Ti3Ni5P4 (Pm)

The starting structure is that of Ti3Fe5P4 (Pm), with Fe replaced by Ni.

Method
VASP relaxed the atoms and the lattice in PBE, with PBE PAW potentials (P, Ti_pv, Ni_pv), a 520 eV cutoff, Gaussian smearing of 0.1 eV and 5×8×4 k-points along the computed cell's own vectors. The spins are collinear and spin–orbit coupling is left out, so no moment has an orbital part. An atom's moment is the part within a sphere round it, so the atoms' moments needn't add up to the cell's.

Computing times, on virtual CPUs of a shared server
Method | k-points | Work | Runs | Total CPU time
PBE (VASP) | 5×8×4 | 1 cell of 12 atoms, relaxed | 6 | 6.6 h
A total includes any relaxation, mostly from another method's geometry, and further runs for band edges, spin states, other properties or references, whose cells and meshes can differ.

The PBE formation energy is against the pure elements, each relaxed by the same method, and has no fitted corrections. In a test on known compounds, such values lay typically 0.05 eV per atom from measured enthalpies, and over 0.18 in one case of ten. It doesn't show whether the crystal is stable against other compounds.

Structure
The crystal is monoclinic, Pm (No. 6), with a = 5.944 Å, b = 3.575 Å, c = 6.881 Å, β = 90.5°. These and the sites are of the conventional cell, and the computed one has 12 atoms.

Element | Site | Position | Spin moment in PBE (μB)
P | 1a | 0.7367, 0, 0.3700 | 0.00
P | 1a | 0.2382, 0, 0.1186 | 0.00
P | 1b | 0.2705, 1/2, 0.6284 | 0.00
P | 1b | 0.7521, 1/2, 0.8751 | 0.00
Ti | 1a | 0.9750, 0, 0.6777 | 0.00
Ti | 1b | 0.5269, 1/2, 0.1717 | 0.00
Ti | 1b | 0.0307, 1/2, 0.3225 | 0.00
Ni | 1a | 0.3585, 0, 0.4415 | 0.00
Ni | 1a | 0.8554, 0, 0.0563 | 0.00
Ni | 1b | 0.6440, 1/2, 0.5650 | 0.00
Ni | 1b | 0.1412, 1/2, 0.9345 | 0.00
Ni | 1a | 0.4709, 0, 0.8387 | 0.00

Results
Property | Method and value
Net spin moment of the 12-atom cell | PBE gives 0.00 μB
Formation energy | PBE gives −0.931 eV/atom
Volume | PBE gives 12.18 Å³ per atom

In PBE the state given has no atom with a moment of 0.1 μB or more, and no gap or one of under 0.1 eV. Its spins started with sizes of 1.5 μB on Ni. The crystal was first relaxed from a start with parallel spins, and two other patterns of signs were then tried at that geometry. Both ended with much the same moments as the first. An order that wasn't tried may lie lower. The relaxation kept the symmetry of the atoms and their starting spins. Any distortions of under 0.02 Å were then averaged out.